Relaxed structures: La5P4As

The outermost plane of La on both faces of a (001) film of La5P4As was replaced by Sc, Ce or Nd. The film has 10 atoms in its cell. They relaxed, at the in-plane lattice that an earlier step gave it.

A (001) film of La5P4As, about 11 Å thick ({110} on the underlying cubic axes), relaxed in PBEsol (our DFT code):
10
Lattice="6.0042 0 0 0 4.2475 0 0 0 21.5308" pbc="T T F"
P 0 2.124 6.599
La 3.002 2.124 6.67
La 0 0 8.555
P 3.002 0 8.58
As 0 2.124 10.765
La 3.002 2.124 10.765
La 0 0 12.976
P 3.002 0 12.951
P 0 2.124 14.932
La 3.002 2.124 14.86

A (001) film of La5P4As, about 11 Å thick ({110} on the underlying cubic axes), relaxed in vdW-DF3-opt2 (Quantum ESPRESSO):
10
Lattice="6.0042 0 0 0 4.2475 0 0 0 21.5308" pbc="T T F"
P 0 2.124 6.532
La 3.002 2.124 6.615
La 0 0 8.527
P 3.002 0 8.56
As 0 2.124 10.765
La 3.002 2.124 10.765
La 0 0 13.004
P 3.002 0 12.971
La 3.002 2.124 14.916
P 0 2.124 14.998

A (001) film of La5P4As, about 11 Å thick ({110} on the underlying cubic axes), relaxed in r2SCAN (our DFT code):
10
Lattice="6.0042 0 0 0 4.2475 0 0 0 21.5308" pbc="T T F"
P 0 2.124 6.482
La 3.002 2.124 6.561
La 0 0 8.486
P 3.002 0 8.519
As 0 2.124 10.765
La 3.002 2.124 10.765
La 0 0 13.044
P 3.002 0 13.011
P 0 2.124 15.049
La 3.002 2.124 14.97

A (001) film of La5P4As, about 11 Å thick ({110} on the underlying cubic axes), with Sc for the outermost La, relaxed in PBEsol (our DFT code):
10
Lattice="6.0042 0 0 0 4.2475 0 0 0 21.3343" pbc="T T F"
P 0 2.124 6.572
Sc 3.002 2.124 6.977
La 0 0 8.45
P 3.002 0 8.46
As 0 2.124 10.667
La 3.002 2.124 10.667
La 0 0 12.885
P 3.002 0 12.874
Sc 3.002 2.124 14.358
P 0 2.124 14.762

A (001) film of La5P4As, about 11 Å thick ({110} on the underlying cubic axes), with Sc for the outermost La, relaxed in vdW-DF3-opt2 (Quantum ESPRESSO):
10
Lattice="6.0042 0 0 0 4.2475 0 0 0 21.3343" pbc="T T F"
P 0 2.124 6.502
Sc 3.002 2.124 6.916
La 0 0 8.419
P 3.002 0 8.431
As 0 2.124 10.667
La 3.002 2.124 10.667
La 0 0 12.915
P 3.002 0 12.903
Sc 3.002 2.124 14.418
P 0 2.124 14.832

A (001) film of La5P4As, about 11 Å thick ({110} on the underlying cubic axes), with Sc for the outermost La, relaxed in r2SCAN (our DFT code):
10
Lattice="6.0042 0 0 0 4.2475 0 0 0 21.3343" pbc="T T F"
P 0 2.124 6.455
Sc 3.002 2.124 6.853
La 0 0 8.369
P 3.002 0 8.381
As 0 2.124 10.667
La 3.002 2.124 10.667
La 0 0 12.965
P 3.002 0 12.953
Sc 3.002 2.124 14.481
P 0 2.124 14.879

A (001) film of La5P4As, about 11 Å thick ({110} on the underlying cubic axes), with Ce for the outermost La, spin-polarized, relaxed in PBEsol (our DFT code):
10
Lattice="6.0042 0 0 0 4.2475 0 0 0 21.3343" pbc="T T F"
P 0 2.124 6.507
Ce 3.002 2.124 6.642
La 0 0 8.476
P 3.002 0 8.462
As 0 2.124 10.667
La 3.002 2.124 10.667
La 0 0 12.858
P 3.002 0 12.872
Ce 3.002 2.124 14.692
P 0 2.124 14.827

A (001) film of La5P4As, about 11 Å thick ({110} on the underlying cubic axes), with Ce for the outermost La, spin-polarized, relaxed in r2SCAN (our DFT code):
10
Lattice="6.0042 0 0 0 4.2475 0 0 0 21.3343" pbc="T T F"
P 0 2.124 6.39
Ce 3.002 2.124 6.491
La 0 0 8.389
P 3.002 0 8.411
As 0 2.124 10.667
La 3.002 2.124 10.667
La 0 0 12.945
P 3.002 0 12.923
Ce 3.002 2.124 14.843
P 0 2.124 14.944

A (001) film of La5P4As, about 11 Å thick ({110} on the underlying cubic axes), with Nd for the outermost La, spin-polarized, relaxed in PBEsol (our DFT code):
10
Lattice="6.0042 0 0 0 4.2475 0 0 0 21.3343" pbc="T T F"
P 0 2.124 6.516
Nd 3.002 2.124 6.626
La 0 0 8.453
P 3.002 0 8.488
As 0 2.124 10.667
La 3.002 2.124 10.667
P 3.002 0 12.846
La 0 0 12.881
Nd 3.002 2.124 14.708
P 0 2.124 14.818

A (001) film of La5P4As, about 11 Å thick ({110} on the underlying cubic axes), with Nd for the outermost La, spin-polarized, relaxed in r2SCAN (our DFT code):
10
Lattice="6.0042 0 0 0 4.2475 0 0 0 21.3343" pbc="T T F"
P 0 2.124 6.389
Nd 3.002 2.124 6.511
La 0 0 8.384
P 3.002 0 8.43
As 0 2.124 10.667
La 3.002 2.124 10.667
P 3.002 0 12.904
La 0 0 12.951
Nd 3.002 2.124 14.823
P 0 2.124 14.946
